Computed properties of VPt2S2Se4 (P-3m1)

The starting structure is that of PtSe2 (P-3m1), with 1/3 of the Se replaced by S and 1/3 of the Pt replaced by V in one ordered arrangement.

VASP relaxed the cell in r2SCAN+D3(BJ), with PBE PAW potentials (S, V_sv, Se, Pt), a 500 eV cutoff, Gaussian smearing of 0.1 eV. A copy was also relaxed with rev-vdW-DF2 (VASP).

Computing times, on virtual CPUs of a shared Intel Xeon server
Method | k-points | One run
r2SCAN+D3(BJ) (VASP) | 10×10×2 | not given
r2SCAN+D3(BJ) (GPAW) | 10×10×2 | 3.2 min on 8 CPUs
rev-vdW-DF2 (VASP) | 10×10×2 | not given
TM (VASP) | 10×10×2 | not given
r2SCAN (VASP) | 10×10×2 | not given
One run is the wall time to compute the 9-atom cell from scratch, at fixed geometry with those k-points, plus any analysis of its bands, orbitals and charges, which differs between methods.

A machine-learned potential finds that this structure, once disturbed, distorts and gains at least 6 meV per atom. The formation energy's elemental references include the S8 molecule. The density of states is a broadened average over interpolated bands, and can be 20% or more from the value at the Fermi level itself. The spins were started parallel.

The crystal is trigonal (P-3m1). Its primitive cell in POSCAR format:
VPt2S2Se4
1.0
3.6274 0 0
-1.8137 3.1414 0
0 0 15.7329
S V Se Pt
2 1 4 2
Direct
0.6667 0.3333 0.42
0.3333 0.6667 0.58
0 0 0.5
0.6667 0.3333 0.0857
0.3333 0.6667 0.9143
0.3333 0.6667 0.2574
0.6667 0.3333 0.7426
0 0 0.8286
0 0 0.1714

Method | Formation energy (eV/atom) | Spin moment per atom (μB) | Volume per atom (Å³) | Density of states within 0.4 eV of E_F (states/eV per atom)
r2SCAN+D3(BJ) | −0.601 | 0.15 | 19.92 | 0.43
rev-vdW-DF2 | −0.516 | 0.15 | 19.89 | 0.45

It has no band gap in r2SCAN+D3(BJ), and the states at the Fermi level are mainly V d.